MoV3S8 (C2/m)

MoV3S8 was derived from MoV3O8 (C2/m; itself made from VO2 by substitution) by replacing O by S.

The geometry is from r2SCAN (VASP, 520 eV cutoff) under symmetry constraints. Values from PBEsol (Quantum ESPRESSO) follow a separate relaxation.

Computing times, on virtual CPUs of a shared Intel Xeon server
Method | k-points | One run
r2SCAN (VASP) | 5×5×5 | not given
PBEsol (Quantum ESPRESSO) | 5×5×5 | 1.9 min on 8 CPUs
TPSS (VASP) | 5×5×5 | not given
One run is the wall time to compute the 12-atom cell from scratch, at fixed geometry with those k-points, plus any analysis of its bands, orbitals and charges, which differs between methods.

The formation energy's elemental references include the S8 molecule. The density of states is a broadened average over interpolated bands, and can be 20% or more from the value at the Fermi level itself.

The crystal is monoclinic (C2/m). Its primitive cell in extended XYZ format, in Å:
12
Lattice="5.2641 -3.1963 0.0259 5.2641 3.1963 0.0259 0.0247 0 5.9407" pbc="T T T"
S 6.735 1.567 3.921
S 3.818 1.567 2.072
S 1.222 0 0.906
S 9.331 0 5.087
S 6.735 -1.567 3.921
S 3.818 -1.567 2.072
S 6.51 0 0.975
S 4.042 0 5.018
V 2.632 -1.598 0.013
V 2.632 1.598 0.013
V 5.276 0 2.996
Mo 0.012 0 2.97

Method | Formation energy (eV/atom) | Volume per atom (Å³) | Density of states within 0.4 eV of E_F (states/eV per atom)
r2SCAN | −0.826 | 16.66 | 0.75
PBEsol | −0.825 | 15.63 | 0.75

It has no band gap in r2SCAN, and the states at the Fermi level are mainly V d. Local-orbital LDA in the program SIESTA disagrees on the formation energy, giving −1.134 eV/atom.